Relaxed structures: DyNiIn2

Films of DyNiIn2 were cut with (001), (010) or (110) faces. Each has the bulk's composition, and bare surfaces. The in-plane lattice was held at the bulk's, and all atoms relaxed.

DyNiIn2 (Cmcm), spin-polarized, relaxed in PBEsol:
{"group": "Cmcm", "cell": {"a": 4.286, "b": 10.204, "c": 7.414}, "sites": [["Dy", "4c", 0, 0.0674, 0.75], ["In", "8f", 0, 0.355, 0.551], ["Ni", "4c", 0, 0.2159, 0.25]]}

The (010) surface of DyNiIn2 (Cmcm), 10.2 Å film, spin-polarized, relaxed in PBEsol:
16
Lattice="7.4136 0 0 0 4.2864 0 0 0 21.8278" pbc="T T F"
Dy 1.853 0 6.694
In 4.117 2.143 7.269
In 7.004 2.143 7.269
Ni 5.56 0 8.05
Ni 1.853 2.143 8.716
In 0.359 0 9.459
In 3.347 0 9.459
Dy 5.56 2.143 10.285
Dy 1.853 2.143 11.543
In 4.066 0 12.369
In 7.054 0 12.369
Ni 5.56 2.143 13.112
Ni 1.853 0 13.778
In 0.41 2.143 14.559
In 3.297 2.143 14.559
Dy 5.56 0 15.133
